Crystal record: BaSrCu2O4 (Amm2)

The starting structure is that of SrCuO2 (Cmcm), with 1/2 of the Sr replaced by Ba in one ordered arrangement.

How was it computed?
We optimised the atoms and lattice with plane-wave PBE in GPAW, keeping the symmetry. For comparison we relaxed it with the machine-learned potential MACE-MPA-0.

Computing times, on virtual CPUs of a shared server
Method | k-points | One run
PBE (GPAW) | 10×10×10 | 5.3 min on 8 CPUs
MACE-MPA-0 | n/a | under 1 s on 1 CPU
One run is the wall time to compute the 8-atom cell from scratch, at fixed geometry with those k-points, plus any analysis of its bands, orbitals and charges, which differs between methods.

The density of states is a broadened average over interpolated bands, and can be 20% or more from the value at the Fermi level itself. The k-mesh alone can make changes of about 3% in the density of states, so its trend here is hardly resolved.

Where are the atoms?
The crystal is orthorhombic (Amm2). Its primitive cell in POSCAR format:
BaSrCu2O4
1.0
0 0 3.8396
4.0597 0 0
0 8.2336 -1.9198
O Cu Sr Ba
4 2 1 1
Direct
0.8207 0.5 0.6413
0.1762 0 0.3525
0.9476 0 0.8951
0.0564 0.5 0.1128
0.062 0 0.1239
0.9391 0.5 0.8783
0.6644 0.5 0.3288
0.3336 0 0.6672

What is known of its stability?
At 0 K, MACE-MPA-0 finds no imaginary vibration in a supercell of 32 atoms.

What does the calculation predict?
Formation energy (eV/atom): PBE gives −1.630, MACE-MPA-0 gives −1.796
Volume per atom (Å³): PBE gives 16.04, MACE-MPA-0 gives 15.96
Bulk modulus (GPa): MACE-MPA-0 gives 85
Density of states at E_F (states/eV per atom): PBE gives 0.18

It has no band gap in PBE, and the states at the Fermi level are mainly Cu d and O p.